Relaxed structures: CsK2ScP2O8

One point defect at a time was put into CsK2ScP2O8: Cs-on-K antisite; H interstitial. The perfect cell has 28 atoms. Its lattice was held, and the atoms relaxed.

A neutral Cs-on-K antisite in CsK2ScP2O8 (P-3m1), 28-atom cell, relaxed in r2SCAN:
28
Lattice="5.5076 0 0 -2.7538 4.7697 0 0 0 15.7206" pbc="T T T"
O 2.754 1.59 0.835
Cs 0 3.18 1.903
P 2.754 1.59 2.357
O 1.498 0.865 2.893
O 4.01 0.865 2.893
O 2.754 3.04 2.893
Sc 0 0 4.065
O 0 1.725 5.24
O -1.26 3.907 5.24
O 1.26 3.907 5.24
K 2.754 1.59 5.823
P 0 3.18 5.775
O 0 3.18 7.283
Cs 0 0 7.859
O 2.754 1.59 8.463
K 0 3.18 9.877
P 2.754 1.59 9.968
O 1.497 0.864 10.513
O 4.011 0.864 10.513
O 2.754 3.042 10.513
Sc 0 0 11.667
O 0 1.721 12.857
O -1.263 3.909 12.857
O 1.263 3.909 12.857
P 0 3.18 13.371
K 2.754 1.59 13.644
O 0 3.18 14.88
Cs 0 0 15.672

A neutral Cs-on-K antisite in CsK2ScP2O8 (P-3m1), 28-atom cell, relaxed in PBEsol:
28
Lattice="5.5012 0 0 -2.7506 4.7642 0 0 0 15.5889" pbc="T T T"
O 2.751 1.588 0.782
Cs 0 3.176 1.917
P 2.751 1.588 2.309
O 1.489 0.859 2.852
O 4.013 0.859 2.852
O 2.751 3.045 2.852
Sc 0 0 4.025
O 0 1.715 5.197
O -1.266 3.907 5.197
O 1.266 3.907 5.197
K 2.751 1.588 5.745
P 0 3.176 5.738
O 0 3.176 7.253
Cs 0 0 7.793
O 2.751 1.588 8.357
K 0 3.176 9.825
P 2.751 1.588 9.869
O 1.488 0.859 10.42
O 4.014 0.859 10.42
O 2.751 3.046 10.42
Sc 0 0 11.575
O 0 1.711 12.762
O -1.269 3.909 12.762
O 1.269 3.909 12.762
P 0 3.176 13.283
K 2.751 1.588 13.516
O 0 3.176 14.798
Cs 0 0 15.559

A neutral H interstitial in CsK2ScP2O8 (P-3m1), 28-atom cell, spin-polarized, relaxed in r2SCAN:
29
Lattice="5.5076 0 0 -2.7538 4.7697 0 0 0 15.7206" pbc="T T T"
H 1.647 2.186 0.162
O 2.463 1.705 0.504
P 2.549 1.652 2.122
O 3.832 0.906 2.425
K -0.193 3.238 2.437
O 1.308 0.903 2.588
O 2.558 3.091 2.596
Sc 5.328 0.067 3.933
O -0.147 1.839 5.084
O 1.079 4.015 5.097
O -1.414 4.003 5.213
P -0.144 3.259 5.685
K 2.605 1.664 5.949
O -0.055 3.204 7.195
Cs 2.731 4.761 7.898
O 2.749 1.553 8.595
K 0.099 3.082 9.903
P 2.847 1.491 10.104
O 4.126 0.747 10.561
O 1.627 0.739 10.698
O 2.873 2.914 10.705
Sc -2.648 4.672 11.863
O 0.083 1.656 13.09
O 1.336 3.835 13.094
K 2.856 1.502 13.261
O -1.17 3.829 13.313
P 0.124 3.079 13.681
O 0.295 2.976 15.214
Cs 5.426 0.004 15.677
